Relaxed structures: Pd2Al3

In Pd2Al3, one Al atom in 27 (11-fold site) was replaced by Ge or Pb. All runs used one cell of 45 atoms, in which the atoms and the lattice relaxed.

Ge substituting for Al (11-fold site) in Pd2Al3 (P-3m1), 1 in 27, relaxed in r2SCAN:
{"group": "R3m", "cell": {"a": 12.663, "c": 15.471}, "sites": [["Al", "3a", 0, 0, 0.6597], ["Al", "3a", 0, 0, 0.993], ["Al", "9b", 0.1089, 0.5544, 0.8958], ["Al", "9b", 0.1104, 0.5552, 0.2293], ["Al", "9b", 0.1108, 0.2217, 0.8958], ["Al", "9b", 0.2217, 0.4434, 0.113], ["Al", "9b", 0.2219, 0.4439, 0.4437], ["Al", "9b", 0.222, 0.444, 0.7764], ["Al", "18c", 0.0007, 0.3336, 0.6599], ["Ge", "3a", 0, 0, 0.3248], ["Pd", "3a", 0, 0, 0.1625], ["Pd", "3a", 0, 0, 0.4973], ["Pd", "3a", 0, 0, 0.8301], ["Pd", "9b", 0.1106, 0.2213, 0.392], ["Pd", "9b", 0.1109, 0.2219, 0.7254], ["Pd", "9b", 0.1111, 0.2221, 0.059], ["Pd", "18c", 0.0002, 0.3334, 0.8303]]}

Ge substituting for Al (11-fold site) in Pd2Al3 (P-3m1), 1 in 27, relaxed in PBEsol:
{"group": "R3m", "cell": {"a": 12.63, "c": 15.434}, "sites": [["Al", "3a", 0, 0, 0.3262], ["Al", "3a", 0, 0, 0.6595], ["Al", "9b", 0.1089, 0.5545, 0.5626], ["Al", "9b", 0.1105, 0.5552, 0.8961], ["Al", "9b", 0.1108, 0.2216, 0.5626], ["Al", "9b", 0.2217, 0.4435, 0.7795], ["Al", "9b", 0.222, 0.4439, 0.1104], ["Al", "9b", 0.222, 0.444, 0.4433], ["Al", "18c", 0.0007, 0.3337, 0.3264], ["Ge", "3a", 0, 0, 0.9915], ["Pd", "3a", 0, 0, 0.1635], ["Pd", "3a", 0, 0, 0.4963], ["Pd", "3a", 0, 0, 0.8289], ["Pd", "9b", 0.1106, 0.2212, 0.0591], ["Pd", "9b", 0.1109, 0.2219, 0.3924], ["Pd", "9b", 0.111, 0.2221, 0.7261], ["Pd", "18c", 0.0002, 0.3333, 0.4965]]}

Ge substituting for Al (11-fold site) in Pd2Al3 (P-3m1), 1 in 27, relaxed in HSE06:
{"group": "R3m", "cell": {"a": 12.662, "c": 15.459}, "sites": [["Al", "3a", 0, 0, 0.6596], ["Al", "3a", 0, 0, 0.993], ["Al", "9b", 0.1089, 0.5545, 0.896], ["Al", "9b", 0.1104, 0.5552, 0.2295], ["Al", "9b", 0.1108, 0.2216, 0.896], ["Al", "9b", 0.2218, 0.4435, 0.1127], ["Al", "9b", 0.2219, 0.4438, 0.4437], ["Al", "9b", 0.222, 0.444, 0.7764], ["Al", "18c", 0.0009, 0.3337, 0.6597], ["Ge", "3a", 0, 0, 0.325], ["Pd", "3a", 0, 0, 0.1623], ["Pd", "3a", 0, 0, 0.4967], ["Pd", "3a", 0, 0, 0.8297], ["Pd", "9b", 0.1106, 0.2212, 0.3925], ["Pd", "9b", 0.1109, 0.2217, 0.7259], ["Pd", "9b", 0.1111, 0.2221, 0.0596], ["Pd", "18c", 0.0002, 0.3335, 0.8298]]}

Pb substituting for Al (11-fold site) in Pd2Al3 (P-3m1), 1 in 27, relaxed in r2SCAN:
{"group": "R3m", "cell": {"a": 12.713, "c": 15.57}, "sites": [["Al", "3a", 0, 0, 0.661], ["Al", "3a", 0, 0, 0.9901], ["Al", "9b", 0.0999, 0.5499, 0.8941], ["Al", "9b", 0.1102, 0.5551, 0.2301], ["Al", "9b", 0.1102, 0.5551, 0.5623], ["Al", "9b", 0.2203, 0.1102, 0.7784], ["Al", "9b", 0.2219, 0.4438, 0.1151], ["Al", "9b", 0.2219, 0.4438, 0.7761], ["Al", "18c", 0.0012, 0.3341, 0.6602], ["Pb", "3a", 0, 0, 0.3205], ["Pd", "3a", 0, 0, 0.151], ["Pd", "3a", 0, 0, 0.5012], ["Pd", "3a", 0, 0, 0.83], ["Pd", "9b", 0.1039, 0.552, 0.0608], ["Pd", "9b", 0.1088, 0.5544, 0.7245], ["Pd", "9b", 0.1108, 0.5554, 0.3924], ["Pd", "18c", 0.0002, 0.334, 0.4973]]}

Pb substituting for Al (11-fold site) in Pd2Al3 (P-3m1), 1 in 27, relaxed in PBEsol:
{"group": "R3m", "cell": {"a": 12.677, "c": 15.533}, "sites": [["Al", "3a", 0, 0, 0.0101], ["Al", "3a", 0, 0, 0.3391], ["Al", "9b", 0.1101, 0.2203, 0.2215], ["Al", "9b", 0.1106, 0.5553, 0.5571], ["Al", "9b", 0.1108, 0.5554, 0.2187], ["Al", "9b", 0.2166, 0.4333, 0.439], ["Al", "9b", 0.2218, 0.4435, 0.7709], ["Al", "9b", 0.2218, 0.4435, 0.1031], ["Al", "18c", 0.0004, 0.3326, 0.0066], ["Pb", "3a", 0, 0, 0.6797], ["Pd", "3a", 0, 0, 0.1704], ["Pd", "3a", 0, 0, 0.4992], ["Pd", "3a", 0, 0, 0.8493], ["Pd", "9b", 0.2187, 0.4374, 0.2722], ["Pd", "9b", 0.2211, 0.4421, 0.6084], ["Pd", "9b", 0.2221, 0.4442, 0.9405], ["Pd", "18c", 0.0007, 0.3336, 0.8364]]}

Pb substituting for Al (11-fold site) in Pd2Al3 (P-3m1), 1 in 27, relaxed in HSE06:
{"group": "R3m", "cell": {"a": 12.711, "c": 15.558}, "sites": [["Al", "3a", 0, 0, 0.3276], ["Al", "3a", 0, 0, 0.6567], ["Al", "9b", 0.0997, 0.5499, 0.561], ["Al", "9b", 0.1101, 0.5551, 0.8969], ["Al", "9b", 0.1101, 0.5551, 0.2291], ["Al", "9b", 0.2205, 0.1103, 0.445], ["Al", "9b", 0.222, 0.444, 0.7813], ["Al", "9b", 0.222, 0.444, 0.4428], ["Al", "18c", 0.0013, 0.3341, 0.3268], ["Pb", "3a", 0, 0, 0.987], ["Pd", "3a", 0, 0, 0.1673], ["Pd", "3a", 0, 0, 0.4962], ["Pd", "3a", 0, 0, 0.8173], ["Pd", "9b", 0.1043, 0.5521, 0.7279], ["Pd", "9b", 0.1086, 0.5543, 0.3917], ["Pd", "9b", 0.1108, 0.5554, 0.0596], ["Pd", "18c", 0, 0.3338, 0.1635]]}
